Relaxed structures: HfB2

A uniaxial stress strained HfB2 along [0001]. Positive strain is tensile. The atoms and the rest of the lattice relaxed, so that the only stress is the imposed one.

HfB2 (P6/mmm), -1.6% uniaxial strain along [0001], relaxed in r2SCAN (VASP):
{"group": "P6/mmm", "cell": {"a": 3.144, "c": 3.422}, "sites": [["B", "2d", "1/3", "2/3", 0.5], ["Hf", "1a", 0, 0, 0]]}

HfB2 (P6/mmm), -1.6% uniaxial strain along [0001], relaxed in LDA (GPAW):
{"group": "P6/mmm", "cell": {"a": 3.114, "c": 3.371}, "sites": [["B", "2d", "1/3", "2/3", 0.5], ["Hf", "1a", 0, 0, 0]]}

HfB2 (P6/mmm), -1.6% uniaxial strain along [0001], relaxed in SCAN (GPAW):
{"group": "P6/mmm", "cell": {"a": 3.131, "c": 3.415}, "sites": [["B", "2d", "1/3", "2/3", 0.5], ["Hf", "1a", 0, 0, 0]]}

HfB2 (P6/mmm), -1.6% uniaxial strain along [0001], relaxed in optB88-vdW (CP2K):
{"group": "P6/mmm", "cell": {"a": 3.146, "c": 3.443}, "sites": [["B", "2d", "1/3", "2/3", 0.5], ["Hf", "1a", 0, 0, 0]]}

HfB2 (P6/mmm), -0.8% uniaxial strain along [0001], relaxed in r2SCAN (VASP):
{"group": "P6/mmm", "cell": {"a": 3.139, "c": 3.45}, "sites": [["B", "2d", "1/3", "2/3", 0.5], ["Hf", "1a", 0, 0, 0]]}

HfB2 (P6/mmm), -0.8% uniaxial strain along [0001], relaxed in LDA (GPAW):
{"group": "P6/mmm", "cell": {"a": 3.109, "c": 3.399}, "sites": [["B", "2d", "1/3", "2/3", 0.5], ["Hf", "1a", 0, 0, 0]]}

HfB2 (P6/mmm), -0.8% uniaxial strain along [0001], relaxed in SCAN (GPAW):
{"group": "P6/mmm", "cell": {"a": 3.126, "c": 3.443}, "sites": [["B", "2d", "1/3", "2/3", 0.5], ["Hf", "1a", 0, 0, 0]]}

HfB2 (P6/mmm), -0.8% uniaxial strain along [0001], relaxed in optB88-vdW (CP2K):
{"group": "P6/mmm", "cell": {"a": 3.141, "c": 3.471}, "sites": [["B", "2d", "1/3", "2/3", 0.5], ["Hf", "1a", 0, 0, 0]]}

HfB2 (P6/mmm), +0.8% uniaxial strain along [0001], relaxed in r2SCAN (VASP):
{"group": "P6/mmm", "cell": {"a": 3.129, "c": 3.505}, "sites": [["B", "2d", "1/3", "2/3", 0.5], ["Hf", "1a", 0, 0, 0]]}

HfB2 (P6/mmm), +0.8% uniaxial strain along [0001], relaxed in PBEsol (VASP):
{"group": "P6/mmm", "cell": {"a": 3.122, "c": 3.474}, "sites": [["B", "2d", "1/3", "2/3", 0.5], ["Hf", "1a", 0, 0, 0]]}

HfB2 (P6/mmm), +0.8% uniaxial strain along [0001], relaxed in LDA (GPAW):
{"group": "P6/mmm", "cell": {"a": 3.099, "c": 3.453}, "sites": [["B", "2d", "1/3", "2/3", 0.5], ["Hf", "1a", 0, 0, 0]]}

HfB2 (P6/mmm), +0.8% uniaxial strain along [0001], relaxed in SCAN (GPAW):
{"group": "P6/mmm", "cell": {"a": 3.117, "c": 3.498}, "sites": [["B", "2d", "1/3", "2/3", 0.5], ["Hf", "1a", 0, 0, 0]]}

HfB2 (P6/mmm), +0.8% uniaxial strain along [0001], relaxed in optB88-vdW (CP2K):
{"group": "P6/mmm", "cell": {"a": 3.131, "c": 3.527}, "sites": [["B", "2d", "1/3", "2/3", 0.5], ["Hf", "1a", 0, 0, 0]]}

HfB2 (P6/mmm), +1.6% uniaxial strain along [0001], relaxed in r2SCAN (VASP):
{"group": "P6/mmm", "cell": {"a": 3.125, "c": 3.533}, "sites": [["B", "2d", "1/3", "2/3", 0.5], ["Hf", "1a", 0, 0, 0]]}

HfB2 (P6/mmm), +1.6% uniaxial strain along [0001], relaxed in PBEsol (VASP):
{"group": "P6/mmm", "cell": {"a": 3.118, "c": 3.502}, "sites": [["B", "2d", "1/3", "2/3", 0.5], ["Hf", "1a", 0, 0, 0]]}

HfB2 (P6/mmm), +1.6% uniaxial strain along [0001], relaxed in LDA (GPAW):
{"group": "P6/mmm", "cell": {"a": 3.094, "c": 3.481}, "sites": [["B", "2d", "1/3", "2/3", 0.5], ["Hf", "1a", 0, 0, 0]]}

HfB2 (P6/mmm), +1.6% uniaxial strain along [0001], relaxed in SCAN (GPAW):
{"group": "P6/mmm", "cell": {"a": 3.112, "c": 3.526}, "sites": [["B", "2d", "1/3", "2/3", 0.5], ["Hf", "1a", 0, 0, 0]]}

HfB2 (P6/mmm), +1.6% uniaxial strain along [0001], relaxed in optB88-vdW (CP2K):
{"group": "P6/mmm", "cell": {"a": 3.127, "c": 3.555}, "sites": [["B", "2d", "1/3", "2/3", 0.5], ["Hf", "1a", 0, 0, 0]]}

HfB2 (P6/mmm), +1.6% uniaxial strain along [0001], other dimensions held, relaxed in r2SCAN (VASP):
{"group": "P6/mmm", "cell": {"a": 3.133, "c": 3.533}, "sites": [["B", "2d", "1/3", "2/3", 0.5], ["Hf", "1a", 0, 0, 0]]}

HfB2 (P6/mmm), +1.6% uniaxial strain along [0001], other dimensions held, relaxed in PBEsol (VASP):
{"group": "P6/mmm", "cell": {"a": 3.127, "c": 3.502}, "sites": [["B", "2d", "1/3", "2/3", 0.5], ["Hf", "1a", 0, 0, 0]]}

HfB2 (P6/mmm), +1.6% uniaxial strain along [0001], other dimensions held, relaxed in LDA (GPAW):
{"group": "P6/mmm", "cell": {"a": 3.104, "c": 3.481}, "sites": [["B", "2d", "1/3", "2/3", 0.5], ["Hf", "1a", 0, 0, 0]]}

HfB2 (P6/mmm), +1.6% uniaxial strain along [0001], other dimensions held, relaxed in SCAN (GPAW):
{"group": "P6/mmm", "cell": {"a": 3.122, "c": 3.526}, "sites": [["B", "2d", "1/3", "2/3", 0.5], ["Hf", "1a", 0, 0, 0]]}

HfB2 (P6/mmm), +1.6% uniaxial strain along [0001], other dimensions held, relaxed in optB88-vdW (CP2K):
{"group": "P6/mmm", "cell": {"a": 3.136, "c": 3.555}, "sites": [["B", "2d", "1/3", "2/3", 0.5], ["Hf", "1a", 0, 0, 0]]}
